Relaxed structures: TiTa2Mo3

In TiTa2Mo3, every Mo atom was replaced by Nb or W. Each began in the structure of TiTa2Mo3, and the atoms and the lattice relaxed within its symmetry.

TiTa2Mo3 (P4/mmm), relaxed in optB86b-vdW (VASP):
{"group": "P4/mmm", "cell": {"a": 3.196, "c": 9.556}, "sites": [["Mo", "1d", 0.5, 0.5, 0.5], ["Mo", "2h", 0.5, 0.5, 0.1636], ["Ta", "2g", 0, 0, 0.3311], ["Ti", "1a", 0, 0, 0]]}

TiTa2Mo3 (P4/mmm), relaxed in optPBE-vdW (VASP):
{"group": "P4/mmm", "cell": {"a": 3.221, "c": 9.627}, "sites": [["Mo", "1d", 0.5, 0.5, 0.5], ["Mo", "2h", 0.5, 0.5, 0.1638], ["Ta", "2g", 0, 0, 0.3311], ["Ti", "1a", 0, 0, 0]]}

TiTa2Mo3 (P4/mmm), relaxed in r2SCAN+SOC (our DFT code):
{"group": "P4/mmm", "cell": {"a": 3.201, "c": 9.568}, "sites": [["Mo", "1d", 0.5, 0.5, 0.5], ["Mo", "2h", 0.5, 0.5, 0.1646], ["Ta", "2g", 0, 0, 0.3313], ["Ti", "1a", 0, 0, 0]]}

TiTa2Mo3 (P4/mmm), relaxed in HSE06 (our DFT code):
{"group": "P4/mmm", "cell": {"a": 3.188, "c": 9.563}, "sites": [["Mo", "1d", 0.5, 0.5, 0.5], ["Mo", "2h", 0.5, 0.5, 0.1641], ["Ta", "2g", 0, 0, 0.3313], ["Ti", "1a", 0, 0, 0]]}

TiTa2Nb3 (P4/mmm), relaxed in PBEsol (our DFT code):
{"group": "P4/mmm", "cell": {"a": 3.266, "c": 9.773}, "sites": [["Nb", "1d", 0.5, 0.5, 0.5], ["Nb", "2h", 0.5, 0.5, 0.1666], ["Ta", "2g", 0, 0, 0.3308], ["Ti", "1a", 0, 0, 0]]}

TiTa2Nb3 (P4/mmm), relaxed in r2SCAN+SOC (our DFT code):
{"group": "P4/mmm", "cell": {"a": 3.299, "c": 9.838}, "sites": [["Nb", "1d", 0.5, 0.5, 0.5], ["Nb", "2h", 0.5, 0.5, 0.1676], ["Ta", "2g", 0, 0, 0.3309], ["Ti", "1a", 0, 0, 0]]}

TiTa2Nb3 (P4/mmm), relaxed in HSE06 (our DFT code):
{"group": "P4/mmm", "cell": {"a": 3.29, "c": 9.865}, "sites": [["Nb", "1d", 0.5, 0.5, 0.5], ["Nb", "2h", 0.5, 0.5, 0.1681], ["Ta", "2g", 0, 0, 0.3306], ["Ti", "1a", 0, 0, 0]]}

TiTa2W3 (P4/mmm), relaxed in optB86b-vdW (VASP):
{"group": "P4/mmm", "cell": {"a": 3.212, "c": 9.574}, "sites": [["Ta", "2g", 0, 0, 0.3307], ["Ti", "1a", 0, 0, 0], ["W", "1d", 0.5, 0.5, 0.5], ["W", "2h", 0.5, 0.5, 0.1635]]}

TiTa2W3 (P4/mmm), relaxed in optPBE-vdW (VASP):
{"group": "P4/mmm", "cell": {"a": 3.236, "c": 9.645}, "sites": [["Ta", "2g", 0, 0, 0.3307], ["Ti", "1a", 0, 0, 0], ["W", "1d", 0.5, 0.5, 0.5], ["W", "2h", 0.5, 0.5, 0.1637]]}

TiTa2Nb3 (P4/mmm), held on the lattice of TiTa2Mo3, relaxed in r2SCAN (our DFT code):
{"group": "P4/mmm", "cell": {"a": 3.201, "c": 9.576}, "sites": [["Nb", "1d", 0.5, 0.5, 0.5], ["Nb", "2h", 0.5, 0.5, 0.1644], ["Ta", "2g", 0, 0, 0.3303], ["Ti", "1a", 0, 0, 0]]}

TiTa2Nb3 (P4/mmm), held on the lattice of TiTa2Mo3, relaxed in PBEsol (our DFT code):
{"group": "P4/mmm", "cell": {"a": 3.178, "c": 9.509}, "sites": [["Nb", "1d", 0.5, 0.5, 0.5], ["Nb", "2h", 0.5, 0.5, 0.1638], ["Ta", "2g", 0, 0, 0.3301], ["Ti", "1a", 0, 0, 0]]}

TiTa2Nb3 (P4/mmm), held on the lattice of TiTa2Mo3, relaxed in r2SCAN+SOC (our DFT code):
{"group": "P4/mmm", "cell": {"a": 3.201, "c": 9.568}, "sites": [["Nb", "1d", 0.5, 0.5, 0.5], ["Nb", "2h", 0.5, 0.5, 0.1644], ["Ta", "2g", 0, 0, 0.3303], ["Ti", "1a", 0, 0, 0]]}

TiTa2Nb3 (P4/mmm), held on the lattice of TiTa2Mo3, relaxed in HSE06 (our DFT code):
{"group": "P4/mmm", "cell": {"a": 3.188, "c": 9.563}, "sites": [["Nb", "1d", 0.5, 0.5, 0.5], ["Nb", "2h", 0.5, 0.5, 0.1659], ["Ta", "2g", 0, 0, 0.3292], ["Ti", "1a", 0, 0, 0]]}
